Relaxed structures: Hf3Si3N8

In Hf3Si3N8, every Hf atom was replaced by Zr or Pb. Each began in the structure of Hf3Si3N8, and the atoms and the lattice relaxed within its symmetry.

Pb3Si3N8 (R3), held on the lattice of Hf3Si3N8, relaxed in PBEsol (GPAW):
{"group": "R3", "cell": {"a": 9.153, "c": 6.689}, "sites": [["N", "3a", 0, 0, 0.0229], ["N", "3a", 0, 0, 0.4461], ["N", "9b", 0.1056, 0.7569, 0.295], ["N", "9b", 0.1203, 0.3451, 0.8928], ["Pb", "9b", 0.2047, 0.4215, 0.5957], ["Si", "9b", 0.1791, 0.7271, 0.0601]]}
